Computed properties of YRuO4 (P21/c)

The starting structure is a calculated one from the Alexandria database (agm005856641).

Structure relaxed by r2SCAN in our DFT code. Also run on that structure: the hybrid HSE06 (our DFT code). Relaxed separately: PBEsol (our DFT code) and the machine-learned potential SevenNet-l3i5.

Computing times, on virtual CPUs of a shared Intel Xeon server
Method | k-points | One run
r2SCAN (our DFT code) | 4×6×5 | 2.1 min on 2 CPUs
r2SCAN (VASP) | 4×6×5 | not given
PBEsol (our DFT code) | 4×6×5 | 2.9 min on 1 CPU
SCAN+rVV10 (VASP) | 4×6×5 | not given
r2SCAN (our DFT code, second run) | 4×6×5 | 92 s on 2 CPUs
HSE06 (our DFT code) | 4×6×5 | 3.1 min on 8 CPUs
SevenNet-l3i5 | n/a | 1.3 s on 1 CPU
One run is the wall time to compute the 24-atom cell from scratch, at fixed geometry with those k-points, plus any analysis of its bands, orbitals and charges, which differs between methods.

HSE06 tends to make a metal's bands too wide and its moments too large, so a GGA is often nearer to measurement. The density of states is a broadened average over interpolated bands, and can be 20% or more from the value at the Fermi level itself.

data_YRuO4
_symmetry_space_group_name_H-M 'P21/c'
_symmetry_Int_Tables_number 14
_cell_length_a 7.472
_cell_length_b 5.24
_cell_length_c 7.348
_cell_angle_alpha 90
_cell_angle_beta 99.52
_cell_angle_gamma 90
loop_
_atom_site_label
_atom_site_fract_x
_atom_site_fract_y
_atom_site_fract_z
O1 0.1144 0.5137 0.1724
O2 0.1791 0.001 0.1251
O3 0.665 0.3634 0.0555
O4 0.437 0.3998 0.309
Y1 0.1475 0.2176 0.3955
Ru1 0.6573 0.2309 0.3015

Method | Formation energy (eV/atom) | Volume per atom (Å³) | Density of states within 0.4 eV of E_F (states/eV per atom) | Highest phonon at Γ (cm⁻¹)
r2SCAN | −2.228 | 11.82 | 0.55 | n/a
HSE06 | n/a | n/a | 0.23 | n/a
PBEsol | −2.115 | 11.70 | 0.58 | 697
SevenNet-l3i5 | −2.018 | 12.42 | n/a | 678

It has no band gap in r2SCAN, and the states at the Fermi level are mainly Ru d and O p. It has none in HSE06 either. PBEsol+DMFT in the program w2dynamics has no result, as its moments came out too far above those with which the cell was relaxed.

At 0 K, PBEsol finds it unstable against strain.